Relaxed structures: Pd6ZnBi

In Pd6ZnBi, one Bi atom in 4 was replaced by Mg, Sb or Pb. All runs used one cell of 32 atoms, in which the atoms and the lattice relaxed.

Pd6ZnBi (P4/mmm), relaxed in r2SCAN:
{"group": "P4/mmm", "cell": {"a": 4.008, "c": 7.895}, "sites": [["Bi", "1d", 0.5, 0.5, 0.5], ["Pd", "1a", 0, 0, 0], ["Pd", "1b", 0, 0, 0.5], ["Pd", "4i", 0, 0.5, 0.2346], ["Zn", "1c", 0.5, 0.5, 0]]}

Pd6ZnBi (P4/mmm), relaxed in PBEsol:
{"group": "P4/mmm", "cell": {"a": 3.971, "c": 7.857}, "sites": [["Bi", "1d", 0.5, 0.5, 0.5], ["Pd", "1a", 0, 0, 0], ["Pd", "1b", 0, 0, 0.5], ["Pd", "4i", 0, 0.5, 0.2351], ["Zn", "1c", 0.5, 0.5, 0]]}

Pd6ZnBi (P4/mmm), relaxed in HSE06:
{"group": "P4/mmm", "cell": {"a": 4.019, "c": 7.855}, "sites": [["Bi", "1d", 0.5, 0.5, 0.5], ["Pd", "1a", 0, 0, 0], ["Pd", "1b", 0, 0, 0.5], ["Pd", "4i", 0, 0.5, 0.2383], ["Zn", "1c", 0.5, 0.5, 0]]}

Mg substituting for Bi in Pd6ZnBi (P4/mmm), 1 in 4, relaxed in r2SCAN:
{"group": "I4/mmm", "cell": {"a": 7.978, "c": 15.7}, "sites": [["Bi", "2a", 0, 0, 0], ["Bi", "4c", 0, 0.5, 0], ["Mg", "2b", 0, 0, 0.5], ["Pd", "8f", 0.25, 0.25, 0.25], ["Pd", "8h", 0.2452, 0.2452, 0.5], ["Pd", "16n", 0, 0.2468, 0.3691], ["Pd", "16n", 0, 0.2506, 0.1324], ["Zn", "4d", 0, 0.5, 0.25], ["Zn", "4e", 0, 0, 0.2516]]}

Mg substituting for Bi in Pd6ZnBi (P4/mmm), 1 in 4, relaxed in PBEsol:
{"group": "I4/mmm", "cell": {"a": 7.907, "c": 15.629}, "sites": [["Bi", "2a", 0, 0, 0], ["Bi", "4c", 0, 0.5, 0], ["Mg", "2b", 0, 0, 0.5], ["Pd", "8f", 0.25, 0.25, 0.25], ["Pd", "8h", 0.2458, 0.2458, 0.5], ["Pd", "16n", 0, 0.247, 0.3691], ["Pd", "16n", 0, 0.2506, 0.1323], ["Zn", "4d", 0, 0.5, 0.25], ["Zn", "4e", 0, 0, 0.2513]]}

Mg substituting for Bi in Pd6ZnBi (P4/mmm), 1 in 4, relaxed in HSE06:
{"group": "I4/mmm", "cell": {"a": 8.019, "c": 15.577}, "sites": [["Bi", "2a", 0, 0, 0], ["Bi", "4c", 0, 0.5, 0], ["Mg", "2b", 0, 0, 0.5], ["Pd", "8f", 0.25, 0.25, 0.25], ["Pd", "8h", 0.2457, 0.2457, 0.5], ["Pd", "16n", 0, 0.2481, 0.3703], ["Pd", "16n", 0, 0.2499, 0.1304], ["Zn", "4d", 0, 0.5, 0.25], ["Zn", "4e", 0, 0, 0.2523]]}

Sb substituting for Bi in Pd6ZnBi (P4/mmm), 1 in 4, relaxed in r2SCAN:
{"group": "I4/mmm", "cell": {"a": 7.994, "c": 15.755}, "sites": [["Bi", "2a", 0, 0, 0], ["Bi", "4c", 0, 0.5, 0], ["Pd", "8f", 0.25, 0.25, 0.25], ["Pd", "8h", 0.2453, 0.2453, 0.5], ["Pd", "16n", 0, 0.2466, 0.3685], ["Pd", "16n", 0, 0.251, 0.1319], ["Sb", "2b", 0, 0, 0.5], ["Zn", "4d", 0, 0.5, 0.25], ["Zn", "4e", 0, 0, 0.2489]]}

Sb substituting for Bi in Pd6ZnBi (P4/mmm), 1 in 4, relaxed in PBEsol:
{"group": "I4/mmm", "cell": {"a": 7.92, "c": 15.688}, "sites": [["Bi", "2a", 0, 0, 0], ["Bi", "4c", 0, 0.5, 0], ["Pd", "8f", 0.25, 0.25, 0.25], ["Pd", "8h", 0.2457, 0.2457, 0.5], ["Pd", "16n", 0, 0.2469, 0.3687], ["Pd", "16n", 0, 0.2509, 0.1318], ["Sb", "2b", 0, 0, 0.5], ["Zn", "4d", 0, 0.5, 0.25], ["Zn", "4e", 0, 0, 0.249]]}

Sb substituting for Bi in Pd6ZnBi (P4/mmm), 1 in 4, relaxed in HSE06:
{"group": "I4/mmm", "cell": {"a": 8.016, "c": 15.679}, "sites": [["Bi", "2a", 0, 0, 0], ["Bi", "4c", 0, 0.5, 0], ["Pd", "8f", 0.25, 0.25, 0.25], ["Pd", "8h", 0.2459, 0.2459, 0.5], ["Pd", "16n", 0, 0.2465, 0.3704], ["Pd", "16n", 0, 0.2511, 0.1302], ["Sb", "2b", 0, 0, 0.5], ["Zn", "4d", 0, 0.5, 0.25], ["Zn", "4e", 0, 0, 0.2489]]}

Pb substituting for Bi in Pd6ZnBi (P4/mmm), 1 in 4, relaxed in r2SCAN:
{"group": "I4/mmm", "cell": {"a": 8.017, "c": 15.758}, "sites": [["Bi", "2a", 0, 0, 0], ["Bi", "4c", 0, 0.5, 0], ["Pb", "2b", 0, 0, 0.5], ["Pd", "8f", 0.25, 0.25, 0.25], ["Pd", "8h", 0.2497, 0.2497, 0.5], ["Pd", "16n", 0, 0.2497, 0.3676], ["Pd", "16n", 0, 0.2501, 0.133], ["Zn", "4d", 0, 0.5, 0.25], ["Zn", "4e", 0, 0, 0.2505]]}

Pb substituting for Bi in Pd6ZnBi (P4/mmm), 1 in 4, relaxed in PBEsol:
{"group": "I4/mmm", "cell": {"a": 7.943, "c": 15.683}, "sites": [["Bi", "2a", 0, 0, 0], ["Bi", "4c", 0, 0.5, 0], ["Pb", "2b", 0, 0, 0.5], ["Pd", "8f", 0.25, 0.25, 0.25], ["Pd", "8h", 0.2497, 0.2497, 0.5], ["Pd", "16n", 0, 0.2497, 0.3678], ["Pd", "16n", 0, 0.2501, 0.1328], ["Zn", "4d", 0, 0.5, 0.25], ["Zn", "4e", 0, 0, 0.2504]]}

Pb substituting for Bi in Pd6ZnBi (P4/mmm), 1 in 4, relaxed in HSE06:
{"group": "I4/mmm", "cell": {"a": 8.061, "c": 15.601}, "sites": [["Bi", "2a", 0, 0, 0], ["Bi", "4c", 0, 0.5, 0], ["Pb", "2b", 0, 0, 0.5], ["Pd", "8f", 0.25, 0.25, 0.25], ["Pd", "8h", 0.2499, 0.2499, 0], ["Pd", "16n", 0, 0.2498, 0.1311], ["Pd", "16n", 0, 0.2502, 0.3695], ["Zn", "4d", 0, 0.5, 0.25], ["Zn", "4e", 0, 0, 0.2507]]}
